Relaxed structures: CoNiGeSi

Films of CoNiGeSi with (010) faces were cut to different thicknesses. Each has the bulk's composition, and bare surfaces. Indices refer to the conventional cell of the ordered crystal (Pmc21). The in-plane lattice was held at the bulk's, and all atoms relaxed.

CoNiGeSi (Pmc21), relaxed in r2SCAN (VASP):
{"group": "Pmc2_1", "cell": {"a": 3.259, "b": 5.843, "c": 5.197}, "sites": [["Co", "2a", 0, 0.0505, 0.5064], ["Ge", "2a", 0, 0.3212, 0.1845], ["Ni", "2b", 0.5, 0.4381, 0.5003], ["Si", "2b", 0.5, 0.1625, 0.8088]]}

The (010) surface of CoNiGeSi (Pmc21), 5.8 Å film, relaxed in r2SCAN (VASP):
8
Lattice="5.1969 0 0 0 3.2586 0 0 0 18.0886" pbc="T T F"
Ni 5.123 1.629 6.803
Ge 3.537 0 7.119
Si 1.651 1.629 8.176
Co 0.084 0 8.751
Co 2.682 0 9.338
Si 4.249 1.629 9.913
Ge 0.938 0 10.969
Ni 2.524 1.629 11.285

The (010) surface of CoNiGeSi (Pmc21), 11.6 Å film, relaxed in r2SCAN (VASP):
16
Lattice="5.1969 0 0 0 3.2586 0 0 0 23.9109" pbc="T T F"
Ni 5.093 1.629 6.784
Ge 3.51 0 7.111
Si 1.594 1.629 8.201
Co 0.037 0 8.739
Co 2.675 0 9.332
Si 4.252 1.629 10.007
Ge 0.994 0 10.918
Ni 2.634 1.629 11.591
Ni 0.036 1.629 12.319
Ge 3.592 0 12.993
Si 1.653 1.629 13.904
Co 0.076 0 14.579
Co 2.635 0 15.172
Si 4.192 1.629 15.709
Ge 0.911 0 16.799
Ni 2.495 1.629 17.127

The (010) surface of CoNiGeSi (Pmc21), 17.5 Å film, relaxed in r2SCAN (VASP):
24
Lattice="5.1969 0 0 0 3.2586 0 0 0 29.7331" pbc="T T F"
Ni 5.081 1.629 6.777
Ge 3.495 0 7.099
Si 1.58 1.629 8.199
Co 0.023 0 8.731
Co 2.666 0 9.324
Si 4.243 1.629 10.009
Ge 0.985 0 10.913
Ni 2.624 1.629 11.586
Ni 0.025 1.629 12.31
Ge 3.578 0 12.994
Si 1.628 1.629 13.926
Co 0.056 0 14.568
Co 2.655 0 15.166
Si 4.226 1.629 15.807
Ge 0.98 0 16.739
Ni 2.624 1.629 17.423
Ni 0.025 1.629 18.147
Ge 3.584 0 18.821
Si 1.645 1.629 19.725
Co 0.067 0 20.409
Co 2.622 0 21.002
Si 4.178 1.629 21.534
Ge 0.897 0 22.634
Ni 2.482 1.629 22.957
